Co8NiCu (P3m1)

The starting structure is that of Co (P6_3/mmc), with 1/10 of the Co replaced by Cu and 1/10 of the Co replaced by Ni in one ordered arrangement.

How was it computed?
VASP relaxed the cell in PBEsol, with PBE PAW potentials (Co, Ni, Cu), a 500 eV cutoff, Gaussian smearing of 0.1 eV. That geometry also served for r2SCAN (VASP). A copy was also relaxed with the machine-learned potential MACE-MPA-0.

Computing times, on virtual CPUs of a shared Intel Xeon server
Method | k-points | One run
PBEsol (VASP) | 15×15×2 | not given
r2SCAN (VASP) | 15×15×2 | not given
OFR2 (VASP) | 15×15×2 | not given
MACE-MPA-0 | n/a | under 1 s on 1 CPU
PBEsol+DMFT (w2dynamics) | 22×22×2 | 31 min on 16 CPUs
One run is the wall time to compute the 10-atom cell from scratch, at fixed geometry with those k-points, plus any analysis of its bands, orbitals and charges, which differs between methods. DMFT's k-points and times are for primitive cells, which can have fewer atoms, and one run covers its bands and all the iterations of its loop.

The density of states is a broadened average over interpolated bands, and can be 20% or more from the value at the Fermi level itself. The spins were started parallel, and another order may lie lower.

Where are the atoms?
The crystal is trigonal (P3m1). Its primitive cell in JSON:
{"lattice_angstrom": [[2.4572, 0.0, 0.0], [-1.2286, 2.128, 0.0], [0.0, 0.0, 19.9894]], "species": ["Co", "Co", "Co", "Co", "Co", "Co", "Co", "Co", "Ni", "Cu"], "fractional": [[0.6667, 0.3333, 0.0489], [0.0, 0.0, 0.148], [0.6667, 0.3333, 0.2455], [0.6667, 0.3333, 0.4549], [0.0, 0.0, 0.552], [0.6667, 0.3333, 0.6516], [0.0, 0.0, 0.7507], [0.6667, 0.3333, 0.849], [0.0, 0.0, 0.9491], [0.0, 0.0, 0.3502]]}

What is known of its stability?
At 0 K, MACE-MPA-0 finds no imaginary vibration at the zone centre. In PBEsol it is unstable against its elements.

What does the calculation predict?
Property | Method and value
Formation energy (eV/atom) | PBEsol gives 0.024, MACE-MPA-0 gives 0.025
Bulk modulus (GPa) | MACE-MPA-0 gives 191
Density of states within 0.4 eV of E_F (states/eV per atom) | PBEsol gives 0.98, r2SCAN gives 0.77

In Quantum ESPRESSO, PBEsol gives a density of states within 0.4 eV of E_F of 1.09 states/eV per atom.